Relaxed structures: Co2Ni2SiGe3

In Co2Ni2SiGe3, every Co atom was replaced by Ru, Ir or Pt. Each began in the structure of Co2Ni2SiGe3, and the atoms and the lattice relaxed within its symmetry.

Co2Ni2SiGe3 (Pm), relaxed in PBEsol (VASP):
{"group": "Pm", "cell": {"a": 5.265, "b": 3.271, "c": 5.842, "beta": 90.1}, "sites": [["Co", "1a", 0.0007, 0, 0.2014], ["Co", "1a", 0.5134, 0, 0.309], ["Ge", "1a", 0.1874, 0, 0.5719], ["Ge", "1a", 0.6877, 0, 0.9264], ["Ge", "1b", 0.3063, 0.5, 0.0877], ["Ni", "1b", 0.5017, 0.5, 0.6846], ["Ni", "1b", 0.9938, 0.5, 0.8056], ["Si", "1b", 0.809, 0.5, 0.4136]]}

Pt2Ni2SiGe3 (Pm), relaxed in PBEsol (VASP):
{"group": "Pm", "cell": {"a": 5.473, "b": 3.521, "c": 5.939, "beta": 90.26}, "sites": [["Ge", "1a", 0.1832, 0, 0.6057], ["Ge", "1a", 0.6894, 0, 0.8903], ["Ge", "1b", 0.3189, 0.5, 0.0643], ["Ni", "1b", 0.4986, 0.5, 0.6905], ["Ni", "1b", 0.9888, 0.5, 0.7992], ["Pt", "1a", 0.5078, 0, 0.3242], ["Pt", "1a", 0.9972, 0, 0.1927], ["Si", "1b", 0.8161, 0.5, 0.4331]]}

Ru2Ni2SiGe3 (Pm), held on the lattice of Co2Ni2SiGe3, relaxed in PBEsol (VASP):
{"group": "Pm", "cell": {"a": 5.265, "b": 3.271, "c": 5.842, "beta": 90.1}, "sites": [["Ge", "1a", 0.1783, 0, 0.5883], ["Ge", "1a", 0.6819, 0, 0.9105], ["Ge", "1b", 0.3188, 0.5, 0.0594], ["Ni", "1b", 0.4939, 0.5, 0.6859], ["Ni", "1b", 0.9859, 0.5, 0.8068], ["Ru", "1a", 0.0085, 0, 0.1929], ["Ru", "1a", 0.5146, 0, 0.3178], ["Si", "1b", 0.8181, 0.5, 0.4383]]}
